Computed properties of TiMoSnS6 (R3)

TiMoSnS6 was derived from TiVSnS6 (R3; itself made from SnS2 by substitution) by replacing V by Mo.

VASP relaxed the cell in r2SCAN+rVV10, with PBE PAW potentials (S, Ti_sv, Mo_sv, Sn_d), a 500 eV cutoff, Gaussian smearing of 0.1 eV. A copy was also relaxed with BEEF-vdW (VASP).

Computing times, on virtual CPUs of a shared AMD EPYC server
Method | k-points | One run
r2SCAN+rVV10 (VASP) | 6×6×6 | not given
BEEF-vdW (VASP) | 6×6×6 | not given
r2SCAN (VASP) | 6×6×6 | not given
HSE06 (VASP) | 6×6×6 | not given
PBEsol+DMFT (w2dynamics) | 8×8×8 | 28 min on 8 CPUs
One run is the wall time to compute the 9-atom cell from scratch, at fixed geometry with those k-points, plus any analysis of its bands, orbitals and charges, which differs between methods. HSE06 (VASP) takes its exact exchange from every second k-point along each axis. DMFT's k-points and times are for primitive cells, which can have fewer atoms, and one run covers its bands and all the iterations of its loop.

A machine-learned potential finds that this structure, once disturbed, distorts and gains at least 5 meV per atom. The formation energy's elemental references include the S8 molecule. BEEF-vdW is a GGA with nonlocal correlation for dispersion forces, fitted with surface chemistry in mind. BEEF-vdW typically makes a semiconductor's gap 0.9 eV too narrow.

The crystal is trigonal (R3). Its primitive cell in POSCAR format:
TiMoSnS6
1.0
3.0972 1.7882 5.6153
-3.0972 1.7882 5.6153
0 -3.5764 5.6153
S Ti Mo Sn
6 1 1 1
Direct
0.0831 0.4343 0.7302
0.5564 0.2712 0.9255
0.7302 0.0831 0.4343
0.2712 0.9255 0.5564
0.4343 0.7302 0.0831
0.9255 0.5564 0.2712
0.6584 0.6584 0.6584
0.3446 0.3446 0.3446
0.9964 0.9964 0.9964

Ti has 6 S at 2.38 to 2.53 Å; Sn has 6 S at 2.58 to 2.62 Å; Mo has 6 S at 2.34 to 2.51 Å.

Method | Band gap (eV) | Formation energy (eV/atom) | Volume per atom (Å³)
r2SCAN+rVV10 | 0.16 | −0.866 | 20.73
BEEF-vdW | 0.26 | −0.718 | 23.16

Dynamical mean-field theory (PBEsol+DMFT in w2dynamics; U = 3.2 eV and J = 0.53 eV on Mo d; U = 3.7 eV and J = 0.57 eV on Ti d; a static U of 3 eV on S p) describes the paramagnet at 600 K. Such results depend on U and J, and some true Mott insulators stay metals. The paramagnet is a semimetal, or has a gap too narrow to survive at this temperature. It has no large unscreened d moment.